Relaxed structures: Sc2BC2

One point defect at a time was put into strained Sc2BC2: B vacancy; B-on-C antisite; N interstitial. The perfect cell has 25 atoms. Its lattice was held, and the atoms relaxed.

Sc2BC2 (I4/mmm), under -0.75% of biaxial strain in the (001) plane, relaxed in PBEsol (VASP):
{"group": "I4/mmm", "cell": {"a": 3.277, "c": 10.625}, "sites": [["B", "2a", 0, 0, 0], ["C", "4e", 0, 0, 0.1397], ["Sc", "4e", 0, 0, 0.3488]]}

A neutral B vacancy in Sc2BC2 (I4/mmm), under -0.75% of biaxial strain in the (001) plane, 25-atom cell, relaxed in PBEsol (VASP):
{"group": "I4/m", "cell": {"a": 7.327, "c": 10.625}, "sites": [["B", "8h", 0.1, 0.6943, 0.5], ["C", "4e", 0, 0, 0.1607], ["C", "16i", 0.0998, 0.6972, 0.3623], ["Sc", "4e", 0, 0, 0.3569], ["Sc", "16i", 0.0966, 0.709, 0.1527]]}

A neutral B-on-C antisite in Sc2BC2 (I4/mmm), under -0.75% of biaxial strain in the (001) plane, 25-atom cell, relaxed in PBEsol (VASP):
{"group": "I4", "cell": {"a": 7.327, "c": 10.625}, "sites": [["B", "2a", 0, 0, 0.1365], ["B", "2a", 0, 0, 0.9886], ["B", "8c", 0.1002, 0.6989, 0.5012], ["C", "2a", 0, 0, 0.8496], ["C", "8c", 0.1, 0.6985, 0.3622], ["C", "8c", 0.1001, 0.6994, 0.6407], ["Sc", "2a", 0, 0, 0.3553], ["Sc", "2a", 0, 0, 0.6479], ["Sc", "8c", 0.1006, 0.702, 0.8498], ["Sc", "8c", 0.1016, 0.6951, 0.1516]]}

A neutral N interstitial in Sc2BC2 (I4/mmm), under -0.75% of biaxial strain in the (001) plane, 25-atom cell, relaxed in PBEsol (VASP):
26
Lattice="6.5532 -3.2766 0 -3.2766 -6.5532 0 -4.9149 -1.6383 -5.3126" pbc="T T T"
B -1.589 -11.389 -5.247
B -1.695 -8.173 -5.208
B -4.856 -4.934 -5.246
B -1.657 -4.834 -5.221
C -5.167 -8.359 -4.526
Sc 0.005 -6.514 -3.831
C -4.906 -4.936 -3.768
C 1.654 -4.852 -3.773
C -1.665 -8.167 -3.727
C -1.66 -4.875 -3.747
Sc -0.006 -9.786 -3.594
Sc -3.308 -6.569 -3.632
Sc -0.015 -3.225 -3.597
Sc -3.309 -3.284 -3.545
N -4.962 -8.184 -3.258
C 0.067 -6.478 -1.843
Sc 1.671 -8.136 -1.56
Sc -1.595 -4.891 -1.553
Sc 1.692 -4.812 -1.597
Sc -1.56 -8.086 -1.502
C -3.23 -6.496 -1.407
C 3.301 -6.522 -1.366
C 0.044 -3.216 -1.403
C 3.303 -3.184 -1.382
Sc -1.614 -1.597 -1.328
B 0.254 -6.328 -0.46
